Computed properties of Ni2PdPtSi2 (P21/m)

Ni2PdPtSi2 was modelled from CoPdSi (P4/nmm) by replacing Co by Ni, then making a 2 + 2 superlattice of Pd and Pt (100) planes (on the ordered crystal's own axes).

Method
Structure relaxed by r2SCAN in the program VASP. Relaxed separately: PBEsol (VASP) and the machine-learned potential PET-OMat-S.

Computing times, on virtual CPUs of a shared Intel Xeon server
Method | k-points | One run
r2SCAN (VASP) | 9×5×4 | 3.3 min on 6 CPUs
PBEsol (VASP) | 9×5×4 | 3.4 min on 1 CPU
mBEEF (VASP) | 9×5×4 | 4.9 min on 4 CPUs
PET-OMat-S | n/a | under 1 s on 1 CPU
One run is the wall time to compute the 12-atom cell from scratch, at fixed geometry with those k-points, plus any analysis of its bands, orbitals and charges, which differs between methods.

The properties listed below are for a state with no moment on Ni. Optical values are for the mean permittivity over polarisations, from direct transitions, broadened by 0.1 eV or more, and lack excitons, local fields and phonons. They have a k-mesh of their own (14×8×6), which can leave them a few per cent off. Free electrons have Gaussian fillings of 0.2 eV here, and an assumed damping of 0.1 eV. In tests on known metals, the reflectance of orange or red light was typically 5 points off, but up to 30 in coloured ones such as copper and gold. In tests on known crystals, the index and extinction at 193 nm were typically 0.1 off, and at times 0.6. The density of states is a broadened average over interpolated bands, and can be 20% or more from the value at the Fermi level itself.

Structure
{"space_group": "P21/m (No. 11)", "abc_angstrom": [6.034, 3.554, 7.059], "angles": [90, 90.11, 90], "sites": [["Si", "2e", 0.755, 0.25, 0.3769], ["Si", "2e", 0.2405, 0.75, 0.1282], ["Ni", "2e", 0.9962, 0.25, 0.1253], ["Ni", "2e", 0.0044, 0.25, 0.6243], ["Pt", "2e", 0.3633, 0.25, 0.3706], ["Pd", "2e", 0.365, 0.25, 0.879]]}

Stability
At 0 K, PET-OMat-S finds no imaginary vibration in a supercell of 48 atoms.

Properties
Property | r2SCAN | PBEsol | PET-OMat-S
Formation energy (eV/atom) | −0.663 | −0.723 | −0.660
Volume per atom (Å³) | 12.62 | 12.48 | 12.86
Reflectance at 589 nm (%) | 53.7 | 53.2 | n/a
Refractive index at 589 nm | 3.10 | 3.02 | n/a
Extinction coefficient at 193 nm | 1.94 | 2.01 | n/a
Bulk modulus (GPa) | n/a | n/a | 195
Density of states within 0.4 eV of E_F (states/eV per atom) | 0.19 | 0.20 | n/a

It has no band gap in r2SCAN.